Relaxed structures: TiGe3O8

One point defect at a time was put into TiGe3O8: Ge-on-Ti antisite; Ge vacancy (site 1 of 2). The perfect cell has 48 atoms. Its lattice was held, and the atoms relaxed.

A neutral Ge-on-Ti antisite in TiGe3O8 (P2/m), 48-atom cell, relaxed in r2SCAN:
{"group": "C2/m", "cell": {"a": 8.931, "b": 11.531, "c": 9.985, "beta": 116.45}, "sites": [["Ge", "2c", 0, 0, 0.5], ["Ge", "4e", 0.25, 0.25, 0], ["Ge", "4i", 0.2491, 0.5, 0.9982], ["Ge", "8j", 0.1208, 0.1243, 0.246], ["Ge", "8j", 0.1252, 0.3748, 0.2458], ["O", "4i", 0.0192, 0.5, 0.8491], ["O", "4i", 0.0233, 0, 0.852], ["O", "4i", 0.2294, 0, 0.656], ["O", "4i", 0.2341, 0.5, 0.6592], ["O", "8j", 0.0224, 0.2498, 0.8501], ["O", "8j", 0.0492, 0.1217, 0.4012], ["O", "8j", 0.0512, 0.3745, 0.3993], ["O", "8j", 0.2019, 0.3751, 0.0958], ["O", "8j", 0.203, 0.125, 0.0972], ["O", "8j", 0.235, 0.251, 0.6586], ["Ti", "2d", 0, 0.5, 0.5], ["Ti", "4h", 0, 0.2508, 0.5]]}

A neutral Ge-on-Ti antisite in TiGe3O8 (P2/m), 48-atom cell, relaxed in PBEsol:
{"group": "C2/m", "cell": {"a": 8.961, "b": 11.554, "c": 10.013, "beta": 116.49}, "sites": [["Ge", "2c", 0, 0, 0.5], ["Ge", "4e", 0.25, 0.25, 0], ["Ge", "4i", 0.2493, 0.5, 0.9981], ["Ge", "8j", 0.1211, 0.1243, 0.2468], ["Ge", "8j", 0.1255, 0.3747, 0.2461], ["O", "4i", 0.0187, 0.5, 0.8489], ["O", "4i", 0.0227, 0, 0.8515], ["O", "4i", 0.2293, 0, 0.6558], ["O", "4i", 0.2332, 0.5, 0.6581], ["O", "8j", 0.0219, 0.2499, 0.8499], ["O", "8j", 0.0491, 0.1226, 0.4018], ["O", "8j", 0.051, 0.3746, 0.4], ["O", "8j", 0.2024, 0.3752, 0.0959], ["O", "8j", 0.2034, 0.125, 0.0975], ["O", "8j", 0.2342, 0.251, 0.6579], ["Ti", "2d", 0, 0.5, 0.5], ["Ti", "4h", 0, 0.2515, 0.5]]}

A neutral Ge vacancy (site 1 of 2) in TiGe3O8 (P2/m), 48-atom cell, spin-polarized, relaxed in r2SCAN:
47
Lattice="4.4657 -5.7656 0.0045 4.4657 5.7656 0.0045 -4.4567 0 8.9353" pbc="T T T"
O 3.581 -4.329 0.854
O 3.64 -1.441 0.901
O 3.581 1.446 0.854
O 3.652 4.324 0.902
O 5.866 -3.002 1.185
O 5.866 0.119 1.185
O 1.359 -0.022 1.334
O 5.825 2.905 1.339
Ge 2.256 -4.327 2.235
Ge 2.215 -1.441 2.23
Ge 2.256 1.445 2.235
O 3.088 -2.861 3.05
O 3.088 -0.021 3.05
O -1.332 0.151 3.116
O 3.134 2.732 3.12
O 0.903 -1.441 3.579
O 5.32 -1.441 3.62
O 5.389 1.425 3.557
O 0.923 1.458 3.553
Ti 4.517 -2.835 4.442
Ti -0.1 0.011 4.395
Ti 4.517 -0.048 4.442
Ti 4.366 2.872 4.399
O -0.901 -1.441 5.402
O 3.566 -1.441 5.42
O 3.598 1.424 5.438
O -0.867 1.458 5.433
O 1.395 -2.89 5.907
O 1.395 0.008 5.907
O 5.862 0.009 5.907
O 1.397 2.873 5.903
Ge -2.23 -1.441 6.728
Ge 2.223 -1.441 6.729
Ge 2.258 1.418 6.724
Ge -2.207 1.465 6.719
O -1.39 -2.888 7.623
O -1.39 0.005 7.623
O 3.102 -0.023 7.664
O -1.364 2.906 7.659
O 0.875 -4.31 8.09
O 0.825 -1.441 8.059
O 0.875 1.427 8.09
O 0.884 4.324 8.061
Ge -0.054 -2.874 8.905
Ge -4.432 0.01 8.926
Ge -0.054 -0.009 8.905
Ge 0.034 2.873 8.93

A neutral Ge vacancy (site 1 of 2) in TiGe3O8 (P2/m), 48-atom cell, spin-polarized, relaxed in PBEsol:
47
Lattice="4.4806 -5.7772 0.0034 4.4806 5.7772 0.0034 -4.4738 0 8.9584" pbc="T T T"
Ge 4.48 2.913 0.011
Ge 4.48 5.752 0.011
O 3.6 -4.347 0.858
O 3.633 -1.444 0.877
O 3.6 1.458 0.858
O 3.66 4.333 0.869
O 5.828 -3.001 1.26
O 1.377 -0.016 1.337
O 5.828 0.113 1.26
O 5.858 2.905 1.34
Ge 2.234 -1.444 2.225
Ge 6.709 1.411 2.213
Ge 2.228 1.478 2.209
O 3.106 -2.88 3.054
O 3.106 -0.008 3.054
O -1.321 0.157 3.121
O 3.16 2.732 3.124
O 0.916 -1.444 3.598
O 5.413 1.438 3.598
O 0.933 1.451 3.594
O 5.343 -1.444 3.663
Ti 4.517 -2.843 4.443
Ti -0.09 0.009 4.405
Ti 4.517 -0.046 4.443
Ti 4.39 2.88 4.409
O -0.895 -1.444 5.408
O 3.565 -1.444 5.42
O 3.603 1.43 5.435
O -0.878 1.459 5.431
O 1.383 -2.9 5.913
O 1.383 0.012 5.913
O 5.884 0.001 5.908
O 1.403 2.888 5.904
Ge 2.228 -1.444 6.741
Ge 2.261 1.433 6.744
Ge -2.22 1.456 6.74
Ge -2.214 -1.444 6.754
O -1.369 -2.895 7.645
O -1.369 0.007 7.645
O 3.101 -0.011 7.656
O -1.379 2.899 7.652
O 0.854 -4.355 8.078
O 0.851 -1.444 8.088
O 0.854 1.466 8.078
O 0.896 4.333 8.06
Ge 0.003 -2.893 8.959
Ge 0.003 0.004 8.959
